Crystal record: SrGeCO (R3m)

This crystal was modelled from PbGeCO (R3m; itself made from InP by substitution) by replacing Pb by Sr.

PBEsol: plane-wave DFT (VASP), gave the structure

Computing times, on virtual CPUs of a shared server
Method | k-points | One run
PBEsol (VASP) | 13×13×13 | 2.9 min on 1 CPU
LAK (VASP) | 13×13×13 | 6.8 min on 2 CPUs
One run is the wall time to compute the 4-atom cell from scratch, at fixed geometry with those k-points, plus any analysis of its bands, orbitals and charges, which differs between methods.

The cell's proportions changed by 28% as it relaxed. A machine-learned potential finds that this structure, once disturbed, distorts and gains at least 682 meV per atom. The density of states is a broadened average over interpolated bands, and can be 20% or more from the value at the Fermi level itself. The formation energy's elemental references include diamond-cubic C. The Fermi velocity is from interpolated bands, which at times puts it 10 to 20% too low.

The crystal is trigonal (R3m). Its primitive cell in POSCAR format:
SrGeCO
1.0
-3.6469 0 0
1.8235 -3.1583 0
1.8235 1.0528 6.3319
C O Ge Sr
1 1 1 1
Direct
0.7973 0.8987 0.696
0.7256 0.3628 0.0884
0.9919 0.996 0.9879
0.9852 0.4926 0.4778

Property | PBEsol
Formation energy (eV/atom) | 0.174
Volume per atom (Å³) | 18.23
Density of states at E_F (states/eV per atom) | 1.16
Mean Fermi velocity (10⁵ m/s) | 1.7

It has no band gap in PBEsol. The machine-learned potential SevenNet-0 has no result, as it relaxes the crystal to another structure.

In PBEsol it is unstable against its elements.